Orthorhombic Ta3NbAu2 from first principles

This crystal was derived from Nb2Pt (I4/mcm) by replacing Pt by Au, then replacing 75% of the Nb by Ta in an ordered pattern.

Structure relaxed by r2SCAN in the program VASP. Relaxed separately: the machine-learned potential MACE-MPA-0.

Computing times, on virtual CPUs of a shared Intel Xeon server
Method | k-points | One run
r2SCAN (VASP) | 9×9×9 | not given
r2SCAN (GPAW) | 9×9×9 | 4.4 min on 8 CPUs
v2-sregTM (VASP) | 9×9×9 | not given
MACE-MPA-0 | n/a | under 1 s on 1 CPU
One run is the wall time to compute the 6-atom cell from scratch, at fixed geometry with those k-points, plus any analysis of its bands, orbitals and charges, which differs between methods.

The density of states is a broadened average over interpolated bands, and can be 20% or more from the value at the Fermi level itself. A review of the runs doubts the formation energy and bulk modulus from MACE-MPA-0, as this method may have relaxed the cell to another structure than the given one.

The crystal is orthorhombic, Fmm2 (No. 42), with a = 5.156 Å, b = 9.211 Å, c = 9.207 Å. Its sites are Ta 8c (0, 0.150, 0.000), 4a (0, 0, 0.353); Nb 4a (0, 0, 0.646); Au 8b (1/4, 1/4, 0.250).

Formation energy (eV/atom): r2SCAN gives 0.104, MACE-MPA-0 gives 0.116
Volume per atom (Å³): r2SCAN gives 18.22, MACE-MPA-0 gives 18.38
Bulk modulus (GPa): MACE-MPA-0 gives 183
Density of states within 0.4 eV of E_F (states/eV per atom): r2SCAN gives 0.80

It has no band gap in r2SCAN, and the states at the Fermi level are mainly Ta d and Nb d.

At 0 K, MACE-MPA-0 finds a vibration that is very soft or unstable. In r2SCAN it is unstable against its elements.